Crystal record: Ga4SeS3 (C2/m)

This crystal was built from Ga4SeS3 (Cm; itself made from GaS by substitution) by rearranging the S and Se atoms into a pattern of space group C2/m.

We optimised the atoms and lattice with plane-wave HSE06+D3 in VASP, keeping the symmetry. We then ran G0W0@r2SCAN (VASP) on the result. For comparison we relaxed it with r2SCAN+D3(BJ) (VASP).

Computing times, on virtual CPUs of a shared Intel Xeon server
Method | k-points | One run
HSE06+D3 (VASP) | 2×2×2 | 5.5 min on 16 CPUs
r2SCAN+D3(BJ) (VASP) | 4×4×4 | 4 min on 8 CPUs
SCAN+rVV10 (VASP) | 4×4×4 | 6.6 min on 6 CPUs
revM06 (VASP) | 2×2×2 | 34 min on 16 CPUs
G0W0@r2SCAN (VASP) | 2×2×2 | 13 min on 16 CPUs
evGW0@r2SCAN (VASP) | 2×2×2 | 13 min on 16 CPUs
One run is the wall time to compute the 16-atom cell from scratch, at fixed geometry with those k-points, plus any analysis of its bands, orbitals and charges, which differs between methods. Semilocal runs correct the energies, forces and stresses of HSE06+D3 (VASP) and revM06 (VASP) for a coarse k-mesh, and a single run's time leaves them out.

The G0W0@r2SCAN gap is rough, as its basis and k-mesh aren't fully converged. The formation energy's elemental references include the S8 molecule. HSE06+D3 (VASP): In tests on layered crystals, this functional mostly had a layer's own lattice within 1%, but put the layers 2 to 3% too far apart. The HSE06+D3 k-mesh is coarse, which can put its gap about 0.05 eV off.

The crystal is monoclinic, C2/m (No. 12), with a = 12.591 Å, b = 7.270 Å, c = 8.258 Å, β = 104.7°. Its sites are S 8j (0.1194, 0.250, 0.217), 4i (0.1305, 0, 0.784); Se 4i (0.3660, 0, 0.196); Ga 4i (0.2229, 0, 0.347), 8j (0.0247, 0.247, 0.653), 4i (0.2754, 0, 0.653).

At 0 K, the machine-learned potential MACE-MPA-0+D3(BJ) finds no imaginary vibration at the zone centre.

Property | HSE06+D3 | G0W0@r2SCAN | r2SCAN+D3(BJ)
Band gap (eV) | 2.43 | 2.65 | 1.84
Formation energy (eV/atom) | n/a | n/a | −0.779
Volume per atom (Å³) | 22.85 | n/a | 22.28
Harmonic-mean hole mass (m_e) | n/a | n/a | 0.42

In HSE06+D3 the gap is direct in this ordered cell. The self-consistent evGW0@r2SCAN in the program VASP gives a band gap of 2.66 eV. revM06 typically makes a semiconductor's gap 1.3 eV too wide. The hybrid revM06 in the program VASP disagrees on the band gap, giving 3.81 eV. Rev-vdW-DF2 in the program VASP disagrees on the band gap, giving 1.15 eV.